Relaxed structures: HfV3Al2C2

One point defect at a time was put into HfV3Al2C2: C vacancy (next to 3 Hf and 3 V); V vacancy (site 3 of 3). The perfect cell has 32 atoms. Its lattice was held, and the atoms relaxed.

A neutral C vacancy (next to 3 Hf and 3 V) in HfV3Al2C2 (P3m1), 32-atom cell, relaxed in r2SCAN:
{"group": "P3m1", "cell": {"a": 5.961, "c": 13.471}, "sites": [["Al", "1b", "1/3", "2/3", 0.2438], ["Al", "1c", "2/3", "1/3", 0.7674], ["Al", "3d", 0.1672, 0.3343, 0.767], ["Al", "3d", 0.3342, 0.1671, 0.2448], ["C", "1a", 0, 0, 0.0057], ["C", "3d", 0, 0.5, 0.0055], ["C", "3d", 0.5007, 0.0014, 0.4809], ["Hf", "1b", "1/3", "2/3", 0.5864], ["Hf", "3d", 0.3371, 0.1686, 0.5883], ["V", "1b", "1/3", "2/3", 0.9261], ["V", "1c", "2/3", "1/3", 0.0854], ["V", "1c", "2/3", "1/3", 0.4054], ["V", "3d", 0.1666, 0.3332, 0.0865], ["V", "3d", 0.1725, 0.3451, 0.4007], ["V", "3d", 0.333, 0.1665, 0.9255]]}

A neutral C vacancy (next to 3 Hf and 3 V) in HfV3Al2C2 (P3m1), 32-atom cell, relaxed in PBEsol:
{"group": "P3m1", "cell": {"a": 5.938, "c": 13.394}, "sites": [["Al", "1b", "1/3", "2/3", 0.2439], ["Al", "1c", "2/3", "1/3", 0.7674], ["Al", "3d", 0.167, 0.334, 0.7672], ["Al", "3d", 0.3338, 0.1669, 0.2447], ["C", "1a", 0, 0, 0.0059], ["C", "3d", 0, 0.5, 0.0057], ["C", "3d", 0.5007, 0.0014, 0.4811], ["Hf", "1b", "1/3", "2/3", 0.5858], ["Hf", "3d", 0.3365, 0.1682, 0.5876], ["V", "1b", "1/3", "2/3", 0.9267], ["V", "1c", "2/3", "1/3", 0.0852], ["V", "1c", "2/3", "1/3", 0.4049], ["V", "3d", 0.1666, 0.3333, 0.0862], ["V", "3d", 0.172, 0.344, 0.4008], ["V", "3d", 0.333, 0.1665, 0.9261]]}

A neutral V vacancy (site 3 of 3) in HfV3Al2C2 (P3m1), 32-atom cell, relaxed in r2SCAN:
{"group": "P3m1", "cell": {"a": 5.961, "c": 13.471}, "sites": [["Al", "1a", 0, 0, 0.7699], ["Al", "1c", "2/3", "1/3", 0.2438], ["Al", "3d", 0.1694, 0.3389, 0.2438], ["Al", "3d", 0.5009, 0.0017, 0.7683], ["C", "1b", "1/3", "2/3", 0.0023], ["C", "1b", "1/3", "2/3", 0.4814], ["C", "3d", 0.3237, 0.1619, 0.0056], ["C", "3d", 0.3326, 0.1663, 0.4814], ["Hf", "1c", "2/3", "1/3", 0.5862], ["Hf", "3d", 0.1669, 0.3337, 0.5871], ["V", "1a", 0, 0, 0.0913], ["V", "1a", 0, 0, 0.4028], ["V", "3d", 0.0003, 0.5002, 0.4034], ["V", "3d", 0.1646, 0.3292, 0.928], ["V", "3d", 0.5038, 0.0076, 0.0812]]}

A neutral V vacancy (site 3 of 3) in HfV3Al2C2 (P3m1), 32-atom cell, relaxed in PBEsol:
{"group": "P3m1", "cell": {"a": 5.938, "c": 13.394}, "sites": [["Al", "1a", 0, 0, 0.7699], ["Al", "1c", "2/3", "1/3", 0.2437], ["Al", "3d", 0.169, 0.3379, 0.2436], ["Al", "3d", 0.5013, 0.0026, 0.7692], ["C", "1b", "1/3", "2/3", 0.0028], ["C", "1b", "1/3", "2/3", 0.4816], ["C", "3d", 0.3272, 0.1636, 0.0047], ["C", "3d", 0.3328, 0.1664, 0.4817], ["Hf", "1c", "2/3", "1/3", 0.586], ["Hf", "3d", 0.1668, 0.3337, 0.5865], ["V", "1a", 0, 0, 0.0905], ["V", "1a", 0, 0, 0.4028], ["V", "3d", 0.0003, 0.5002, 0.4033], ["V", "3d", 0.1644, 0.3289, 0.9287], ["V", "3d", 0.5036, 0.0072, 0.0812]]}
